Relaxed structures: TiHf2NbSi4

In TiHf2NbSi4, every Ti atom was replaced by Zr or Ta. Each began in the structure of TiHf2NbSi4, and the atoms and the lattice relaxed within its symmetry.

ZrHf2NbSi4 (Pmmm), unstable to distortion according to a learned potential, relaxed in PBEsol:
{"group": "Pmmm", "cell": {"a": 3.778, "b": 4.675, "c": 7.588}, "sites": [["Hf", "1b", 0.5, 0, 0], ["Hf", "1e", 0, 0.5, 0], ["Nb", "1g", 0, 0.5, 0.5], ["Si", "2q", 0, 0, 0.2507], ["Si", "2t", 0.5, 0.5, 0.2539], ["Zr", "1d", 0.5, 0, 0.5]]}

TaHf2NbSi4 (Pmmm), unstable to distortion according to a learned potential, relaxed in PBEsol:
{"group": "Pmmm", "cell": {"a": 3.689, "b": 4.637, "c": 7.564}, "sites": [["Hf", "1b", 0.5, 0, 0], ["Hf", "1e", 0, 0.5, 0], ["Nb", "1g", 0, 0.5, 0.5], ["Si", "2q", 0, 0, 0.2569], ["Si", "2t", 0.5, 0.5, 0.2563], ["Ta", "1d", 0.5, 0, 0.5]]}
